Crystal record: Ni2Ge2TeSe (P21)

Ni2Ge2TeSe was derived from PtGeTe (P213) by making a 2 + 2 superlattice of Te and Se (001) planes (on the ordered crystal's own axes), then replacing Pt by Ni.

Structure relaxed by r2SCAN in the program VASP. Relaxed separately: PBEsol (Quantum ESPRESSO) and the machine-learned potential PET-OMat-S.

Computing times, on virtual CPUs of a shared Intel Xeon server
Method | k-points | One run
r2SCAN (VASP) | 6×6×6 | not given
r2SCAN (GPAW) | 6×6×6 | 16 min on 8 CPUs
PBEsol (Quantum ESPRESSO) | 6×6×6 | not given
HSE06 (VASP) | 3×3×3 | not given
PET-OMat-S | n/a | under 1 s on 1 CPU
PBEsol+DMFT (w2dynamics) | 6×6×6 | not given
One run is the wall time to compute the 12-atom cell from scratch, at fixed geometry with those k-points, plus any analysis of its bands, orbitals and charges, which differs between methods. DMFT's k-points and times are for primitive cells, which can have fewer atoms, and one run covers its bands and all the iterations of its loop.

The properties listed below are for a state with no moment on Ni. The density of states is a broadened average over interpolated bands, and can be 20% or more from the value at the Fermi level itself.

Monoclinic, P21 (No. 4), with a = 5.937 Å, b = 5.946 Å, c = 5.938 Å, β = 90.6°
Ge 2a (0.865, 0.120, 0.381), 2a (0.380, 0.872, 0.129)
Se 2a (0.377, 0.374, 0.373)
Te 2a (0.120, 0.130, 0.870)
Ni 2a (0.263, 0.506, 0.000), 2a (0.253, 0.997, 0.491)

Formation energy (eV/atom): r2SCAN gives −0.190, PBEsol gives −0.246, PET-OMat-S gives −0.205
Volume per atom (Å³): r2SCAN gives 17.47, PBEsol gives 17.03, PET-OMat-S gives 17.72
Bulk modulus (GPa): PET-OMat-S gives 94
Density of states within 0.4 eV of E_F (states/eV per atom): r2SCAN gives 0.29, PBEsol gives 0.33

It has no band gap in r2SCAN. Dynamical mean-field theory (PBEsol+DMFT in w2dynamics; U = 8.5 eV and J = 0.93 eV on Ni d; a static U of 3 eV on Se p and 2 eV on Te p) describes the paramagnet at 600 K. Such results depend on U and J, and some true Mott insulators stay metals. The paramagnet is a Fermi liquid. It has a mass enhancement of 1.1 and no large unscreened d moment.

At 0 K, PET-OMat-S finds no imaginary vibration at the zone centre.